Monoclinic Au2MgZnPt8 from first principles

Au2MgZnPt8 was built from LiMgPt4 (P-6; itself made from MgPt2 by substitution) by replacing Li by Au, then replacing 50% of the Mg by Zn in an ordered pattern.

How was it computed?
Structure relaxed by PBEsol in the program VASP. Relaxed separately: the machine-learned potential PET-OMAD-S.

Computing times, on virtual CPUs of a shared server
Method | k-points | One run
PBEsol (VASP) | 7×7×7 | 2.6 min on 4 CPUs
PET-OMAD-S | n/a | under 1 s on 1 CPU
One run is the wall time to compute the 12-atom cell from scratch, at fixed geometry with those k-points, plus any analysis of its bands, orbitals and charges, which differs between methods.

The density of states is a broadened average over interpolated bands, and can be 20% or more from the value at the Fermi level itself. The k-mesh alone can make changes of about 3% in the density of states, so its trend here is hardly resolved.

Where are the atoms?
{"space_group": "Cm (No. 8)", "abc_angstrom": [9.567, 9.248, 4.781], "angles": [90, 119.97, 90], "sites": [["Au", "2a", 0.5837, 0, 0.335], ["Au", "2a", 0.0833, 0, 0.3333], ["Zn", "2a", 0.7502, 0, 0.0014], ["Mg", "2a", 0.2499, 0, 0], ["Pt", "2a", 0.4186, 0, 0.6675], ["Pt", "2a", 0.915, 0, 0.6681], ["Pt", "4b", 0.4164, 0.2518, 0.3363], ["Pt", "4b", 0.2518, 0.2502, 0.6655], ["Pt", "4b", 0.0813, 0.2513, 0.9955]]}

What is known of its stability?
At 0 K, PET-OMAD-S finds no imaginary vibration in a supercell of 24 atoms.

What does the calculation predict?
Formation energy (eV/atom): PBEsol gives −0.230, PET-OMAD-S gives −0.223
Volume per atom (Å³): PBEsol gives 15.27, PET-OMAD-S gives 15.25
Bulk modulus (GPa): PET-OMAD-S gives 208
Density of states within 0.4 eV of E_F (states/eV per atom): PBEsol gives 0.72

It has no band gap in PBEsol, and the states at the Fermi level are mainly Pt d.